Relaxed structures: In2GaAlP4

Biaxial strain was applied to In2GaAlP4 in the (001) plane. Positive strain is tensile. The atoms and the rest of the lattice relaxed, so that the only stress is the imposed one.

In2GaAlP4 (P-4m2), -1% biaxial strain in the (001) plane, relaxed in r2SCAN (VASP):
{"group": "P-4m2", "cell": {"a": 3.967, "c": 11.517}, "sites": [["Al", "1c", 0.5, 0.5, 0.5], ["Ga", "1b", 0.5, 0.5, 0], ["In", "2e", 0, 0, 0.2501], ["P", "2g", 0, 0.5, 0.1144], ["P", "2g", 0, 0.5, 0.6138]]}

In2GaAlP4 (P-4m2), -1% biaxial strain in the (001) plane, relaxed in PBEsol (VASP):
{"group": "P-4m2", "cell": {"a": 3.959, "c": 11.472}, "sites": [["Al", "1c", 0.5, 0.5, 0.5], ["Ga", "1b", 0.5, 0.5, 0], ["In", "2e", 0, 0, 0.2498], ["P", "2g", 0, 0.5, 0.1143], ["P", "2g", 0, 0.5, 0.6144]]}

In2GaAlP4 (P-4m2), -0.5% biaxial strain in the (001) plane, relaxed in r2SCAN (VASP):
{"group": "P-4m2", "cell": {"a": 3.987, "c": 11.46}, "sites": [["Al", "1c", 0.5, 0.5, 0.5], ["Ga", "1b", 0.5, 0.5, 0], ["In", "2e", 0, 0, 0.2501], ["P", "2g", 0, 0.5, 0.1144], ["P", "2g", 0, 0.5, 0.6137]]}

In2GaAlP4 (P-4m2), -0.5% biaxial strain in the (001) plane, relaxed in PBEsol (VASP):
{"group": "P-4m2", "cell": {"a": 3.979, "c": 11.413}, "sites": [["Al", "1c", 0.5, 0.5, 0.5], ["Ga", "1b", 0.5, 0.5, 0], ["In", "2e", 0, 0, 0.2499], ["P", "2g", 0, 0.5, 0.1143], ["P", "2g", 0, 0.5, 0.6143]]}

In2GaAlP4 (P-4m2), +0.5% biaxial strain in the (001) plane, relaxed in r2SCAN (VASP):
{"group": "P-4m2", "cell": {"a": 4.027, "c": 11.345}, "sites": [["Al", "1c", 0.5, 0.5, 0.5], ["Ga", "1b", 0.5, 0.5, 0], ["In", "2e", 0, 0, 0.2502], ["P", "2g", 0, 0.5, 0.1145], ["P", "2g", 0, 0.5, 0.6135]]}

In2GaAlP4 (P-4m2), +0.5% biaxial strain in the (001) plane, relaxed in PBEsol (VASP):
{"group": "P-4m2", "cell": {"a": 4.019, "c": 11.293}, "sites": [["Al", "1c", 0.5, 0.5, 0.5], ["Ga", "1b", 0.5, 0.5, 0], ["In", "2e", 0, 0, 0.25], ["P", "2g", 0, 0.5, 0.1144], ["P", "2g", 0, 0.5, 0.614]]}

In2GaAlP4 (P-4m2), +1% biaxial strain in the (001) plane, relaxed in r2SCAN (VASP):
{"group": "P-4m2", "cell": {"a": 4.047, "c": 11.286}, "sites": [["Al", "1c", 0.5, 0.5, 0.5], ["Ga", "1b", 0.5, 0.5, 0], ["In", "2e", 0, 0, 0.2503], ["P", "2g", 0, 0.5, 0.1145], ["P", "2g", 0, 0.5, 0.6134]]}

In2GaAlP4 (P-4m2), +1% biaxial strain in the (001) plane, relaxed in PBEsol (VASP):
{"group": "P-4m2", "cell": {"a": 4.039, "c": 11.233}, "sites": [["Al", "1c", 0.5, 0.5, 0.5], ["Ga", "1b", 0.5, 0.5, 0], ["In", "2e", 0, 0, 0.25], ["P", "2g", 0, 0.5, 0.1144], ["P", "2g", 0, 0.5, 0.6139]]}

In2GaAlP4 (P-4m2), +1% biaxial strain in the (001) plane, other dimensions held, relaxed in r2SCAN (VASP):
{"group": "P-4m2", "cell": {"a": 4.047, "c": 11.402}, "sites": [["Al", "1c", 0.5, 0.5, 0.5], ["Ga", "1b", 0.5, 0.5, 0], ["In", "2e", 0, 0, 0.2503], ["P", "2g", 0, 0.5, 0.1146], ["P", "2g", 0, 0.5, 0.6136]]}

In2GaAlP4 (P-4m2), +1% biaxial strain in the (001) plane, other dimensions held, relaxed in PBEsol (VASP):
{"group": "P-4m2", "cell": {"a": 4.039, "c": 11.354}, "sites": [["Al", "1c", 0.5, 0.5, 0.5], ["Ga", "1b", 0.5, 0.5, 0], ["In", "2e", 0, 0, 0.25], ["P", "2g", 0, 0.5, 0.1145], ["P", "2g", 0, 0.5, 0.6141]]}
